Crystal record: HfZrNb4Mo2B8 (P2/m)

HfZrNb4Mo2B8 was derived from ZrNb2MoC4 (R-3m; itself made from ZrNb3C4 by substitution) by replacing C by B, then replacing 50% of the Zr by Hf in an ordered pattern.

Method
r2SCAN: meta-GGA DFT (VASP), gave the structure
PBEsol: plane-wave DFT (VASP), relaxed for itself
SevenNet-l3i5: machine-learned potential, relaxed for itself

Computing times, on virtual CPUs of a shared Intel Xeon server
Method | k-points | One run
r2SCAN (VASP) | 10×6×3 | not given
r2SCAN (GPAW) | 10×6×3 | 7.8 min on 8 CPUs
PBEsol (VASP) | 10×6×3 | not given
TASK (VASP) | 10×6×3 | not given
SevenNet-l3i5 | n/a | 1.1 s on 1 CPU
One run is the wall time to compute the 16-atom cell from scratch, at fixed geometry with those k-points, plus any analysis of its bands, orbitals and charges, which differs between methods.

The density of states is a broadened average over interpolated bands, and can be 20% or more from the value at the Fermi level itself. The k-mesh alone can make changes of about 3% in the density of states, so its trend here is hardly resolved.

Structure
The crystal is monoclinic (P2/m). Its primitive cell in extended XYZ format, in Å:
16
Lattice="-1.634 -2.8301 0 -4.8993 2.8286 0.0006 1.634 -0.9434 -10.6953" pbc="T T T"
B 0.007 -1.891 -9.231
B -1.639 0.947 -9.223
B -3.266 1.886 -6.589
B -1.633 -0.944 -6.591
B -4.907 0.946 -1.463
B -1.626 0.939 -1.472
B 0.001 0 -4.105
B -3.266 -0.001 -4.103
Hf 0 0 0
Zr -3.267 -0.001 0
Nb -3.268 1.887 -2.775
Nb -1.632 -0.945 -2.781
Nb 0.002 -0.001 -7.92
Nb -3.268 0 -7.914
Mo 0 -1.887 -5.348
Mo -1.633 0.943 -5.347

Stability
At 0 K, SevenNet-l3i5 finds no imaginary vibration in a supercell of 32 atoms.

Properties
Property | Method and value
Formation energy (eV/atom) | r2SCAN gives −0.561, PBEsol gives −0.533, SevenNet-l3i5 gives −0.495
Volume per atom (Å³) | r2SCAN gives 12.36, PBEsol gives 12.09, SevenNet-l3i5 gives 12.67
Bulk modulus (GPa) | SevenNet-l3i5 gives 223
Density of states within 0.4 eV of E_F (states/eV per atom) | r2SCAN gives 0.24, PBEsol gives 0.26

It has no band gap in r2SCAN.